Relaxed structures: NaFeS3

Biaxial strain was applied to NaFeS3 in the (0001) plane. Positive strain is tensile. The atoms and the rest of the lattice relaxed, so that the only stress is the imposed one.

NaFeS3 (R-3), relaxed in r2SCAN (our DFT code):
{"group": "R-3", "cell": {"a": 5.957, "c": 18.647}, "sites": [["Fe", "6c", 0, 0, 0.3356], ["Na", "6c", 0, 0, 0.1233], ["S", "18f", 0.0052, 0.5466, 0.9266]]}

NaFeS3 (R-3), relaxed in vdW-DF3-opt1 (Quantum ESPRESSO):
{"group": "R-3", "cell": {"a": 5.95, "c": 18.086}, "sites": [["Fe", "6c", 0, 0, 0.336], ["Na", "6c", 0, 0, 0.1186], ["S", "18f", 0.0055, 0.5411, 0.9247]]}

NaFeS3 (R-3), relaxed in WC (SIESTA):
{"group": "R-3", "cell": {"a": 5.978, "c": 18.241}, "sites": [["Fe", "6c", 0, 0, 0.3359], ["Na", "6c", 0, 0, 0.1164], ["S", "18f", 0.0053, 0.4744, 0.9244]]}

NaFeS3 (R-3), -2% biaxial strain in the (0001) plane, relaxed in r2SCAN (our DFT code):
{"group": "R-3", "cell": {"a": 5.838, "c": 19.011}, "sites": [["Fe", "6c", 0, 0, 0.3353], ["Na", "6c", 0, 0, 0.1258], ["S", "18f", 0.0048, 0.4557, 0.9271]]}

NaFeS3 (R-3), -2% biaxial strain in the (0001) plane, relaxed in PBEsol (our DFT code):
{"group": "R-3", "cell": {"a": 5.809, "c": 18.699}, "sites": [["Fe", "6c", 0, 0, 0.3357], ["Na", "6c", 0, 0, 0.1205], ["S", "18f", 0.0056, 0.4708, 0.926]]}

NaFeS3 (R-3), -2% biaxial strain in the (0001) plane, relaxed in HSE06 (our DFT code):
{"group": "R-3", "cell": {"a": 5.763, "c": 19.392}, "sites": [["Fe", "6c", 0, 0, 0.335], ["Na", "6c", 0, 0, 0.1266], ["S", "18f", 0.005, 0.46, 0.9286]]}

NaFeS3 (R-3), -1% biaxial strain in the (0001) plane, relaxed in r2SCAN (our DFT code):
{"group": "R-3", "cell": {"a": 5.898, "c": 18.823}, "sites": [["Fe", "6c", 0, 0, 0.3354], ["Na", "6c", 0, 0, 0.1244], ["S", "18f", 0.005, 0.4574, 0.9269]]}

NaFeS3 (R-3), -1% biaxial strain in the (0001) plane, relaxed in PBEsol (our DFT code):
{"group": "R-3", "cell": {"a": 5.869, "c": 18.49}, "sites": [["Fe", "6c", 0, 0, 0.336], ["Na", "6c", 0, 0, 0.1197], ["S", "18f", 0.0059, 0.4701, 0.9258]]}

NaFeS3 (R-3), -1% biaxial strain in the (0001) plane, relaxed in HSE06 (our DFT code):
{"group": "R-3", "cell": {"a": 5.822, "c": 19.224}, "sites": [["Fe", "6c", 0, 0, 0.3352], ["Na", "6c", 0, 0, 0.125], ["S", "18f", 0.0052, 0.4624, 0.9284]]}

NaFeS3 (R-3), +1% biaxial strain in the (0001) plane, relaxed in r2SCAN (our DFT code):
{"group": "R-3", "cell": {"a": 6.017, "c": 18.471}, "sites": [["Fe", "6c", 0, 0, 0.3357], ["Na", "6c", 0, 0, 0.1225], ["S", "18f", 0.0052, 0.4592, 0.9264]]}

NaFeS3 (R-3), +1% biaxial strain in the (0001) plane, relaxed in PBEsol (our DFT code):
{"group": "R-3", "cell": {"a": 5.987, "c": 18.135}, "sites": [["Fe", "6c", 0, 0, 0.3362], ["Na", "6c", 0, 0, 0.1184], ["S", "18f", 0.006, 0.4729, 0.9254]]}

NaFeS3 (R-3), +1% biaxial strain in the (0001) plane, relaxed in HSE06 (our DFT code):
{"group": "R-3", "cell": {"a": 5.94, "c": 18.932}, "sites": [["Fe", "6c", 0, 0, 0.3353], ["Na", "6c", 0, 0, 0.1229], ["S", "18f", 0.0054, 0.5377, 0.9282]]}

NaFeS3 (R-3), +2% biaxial strain in the (0001) plane, relaxed in r2SCAN (our DFT code):
{"group": "R-3", "cell": {"a": 6.076, "c": 18.277}, "sites": [["Fe", "6c", 0, 0, 0.3358], ["Na", "6c", 0, 0, 0.1217], ["S", "18f", 0.0052, 0.4598, 0.9262]]}

NaFeS3 (R-3), +2% biaxial strain in the (0001) plane, relaxed in PBEsol (our DFT code):
{"group": "R-3", "cell": {"a": 6.047, "c": 17.948}, "sites": [["Fe", "6c", 0, 0, 0.3362], ["Na", "6c", 0, 0, 0.1181], ["S", "18f", 0.0059, 0.4729, 0.9253]]}

NaFeS3 (R-3), +2% biaxial strain in the (0001) plane, relaxed in vdW-DF3-opt1 (Quantum ESPRESSO):
{"group": "R-3", "cell": {"a": 6.068, "c": 17.633}, "sites": [["Fe", "6c", 0, 0, 0.3362], ["Na", "6c", 0, 0, 0.1169], ["S", "18f", 0.0053, 0.5427, 0.924]]}

NaFeS3 (R-3), +2% biaxial strain in the (0001) plane, relaxed in HSE06 (our DFT code):
{"group": "R-3", "cell": {"a": 5.999, "c": 18.806}, "sites": [["Fe", "6c", 0, 0, 0.3354], ["Na", "6c", 0, 0, 0.1222], ["S", "18f", 0.0055, 0.4702, 0.9281]]}

NaFeS3 (R-3), +2% biaxial strain in the (0001) plane, relaxed in WC (SIESTA):
{"group": "R-3", "cell": {"a": 6.098, "c": 17.878}, "sites": [["Fe", "6c", 0, 0, 0.3361], ["Na", "6c", 0, 0, 0.1157], ["S", "18f", 0.0052, 0.5316, 0.924]]}

NaFeS3 (R-3), +2% biaxial strain in the (0001) plane, other dimensions held, relaxed in r2SCAN (our DFT code):
{"group": "R-3", "cell": {"a": 6.076, "c": 18.648}, "sites": [["Fe", "6c", 0, 0, 0.3357], ["Na", "6c", 0, 0, 0.1226], ["S", "18f", 0.0052, 0.4602, 0.9274]]}

NaFeS3 (R-3), +2% biaxial strain in the (0001) plane, other dimensions held, relaxed in PBEsol (our DFT code):
{"group": "R-3", "cell": {"a": 6.047, "c": 18.309}, "sites": [["Fe", "6c", 0, 0, 0.3361], ["Na", "6c", 0, 0, 0.1191], ["S", "18f", 0.0058, 0.4753, 0.9265]]}

NaFeS3 (R-3), +2% biaxial strain in the (0001) plane, other dimensions held, relaxed in HSE06 (our DFT code):
{"group": "R-3", "cell": {"a": 5.999, "c": 19.075}, "sites": [["Fe", "6c", 0, 0, 0.3351], ["Na", "6c", 0, 0, 0.1227], ["S", "18f", 0.0051, 0.4701, 0.9291]]}
